Relaxed structures: Pb3SnHgTe5

In Pb3SnHgTe5, every Hg atom was replaced by Be, Mg or Zn. Each began in the structure of Pb3SnHgTe5, and the atoms and the lattice relaxed within its symmetry.

Pb3SnHgTe5 (R3m), unstable to distortion according to a learned potential, relaxed in PBEsol (VASP):
{"group": "R3m", "cell": {"a": 4.495, "c": 54.194}, "sites": [["Hg", "3a", 0, 0, 0.3986], ["Pb", "3a", 0, 0, 0.1991], ["Pb", "3a", 0, 0, 0.6023], ["Pb", "3a", 0, 0, 0.7964], ["Sn", "3a", 0, 0, 0.0033], ["Te", "3a", 0, 0, 0.0954], ["Te", "3a", 0, 0, 0.3038], ["Te", "3a", 0, 0, 0.4984], ["Te", "3a", 0, 0, 0.7018], ["Te", "3a", 0, 0, 0.901]]}

Pb3SnMgTe5 (R3m), relaxed in PBEsol (VASP):
{"group": "R3m", "cell": {"a": 4.466, "c": 54.675}, "sites": [["Mg", "3a", 0, 0, 0.3992], ["Pb", "3a", 0, 0, 0.1993], ["Pb", "3a", 0, 0, 0.6023], ["Pb", "3a", 0, 0, 0.7966], ["Sn", "3a", 0, 0, 0.0031], ["Te", "3a", 0, 0, 0.094], ["Te", "3a", 0, 0, 0.3037], ["Te", "3a", 0, 0, 0.4978], ["Te", "3a", 0, 0, 0.7034], ["Te", "3a", 0, 0, 0.9006]]}
